Relaxed structures: WTeS

In a sheet of WTeS, every S atom was replaced by O or Se. Each began in the structure of WTeS, and the atoms and the in-plane lattice relaxed within its symmetry.

A sheet of WTeS, relaxed in PBEsol (VASP):
6
Lattice="3.3151 0 0 0 5.6659 0 0 0 16.9234" pbc="T T F"
Te 0 3.464 6.513
S 1.658 0.622 6.995
W 0 1.569 8.452
W 1.658 4.402 8.459
S 0 3.455 9.916
Te 1.658 0.631 10.398

A sheet of WTeO, relaxed in PBEsol (VASP):
6
Lattice="3.1364 0 0 0 5.1464 0 0 0 16.5686" pbc="T T F"
Te 0 3.18 6.189
O 1.568 0.537 7.23
W 0 1.421 8.272
W 1.568 3.994 8.297
O 0 3.11 9.338
Te 1.568 0.606 10.379

A sheet of WTeSe, held on the lattice of WTeS, relaxed in PBEsol (VASP):
6
Lattice="3.3152 0 0 0 5.6659 0 0 0 16.9234" pbc="T T F"
Te 0 3.464 6.536
Se 1.658 0.624 6.81
W 0 1.568 8.452
W 1.658 4.401 8.459
Se 0 3.457 10.101
Te 1.658 0.631 10.375
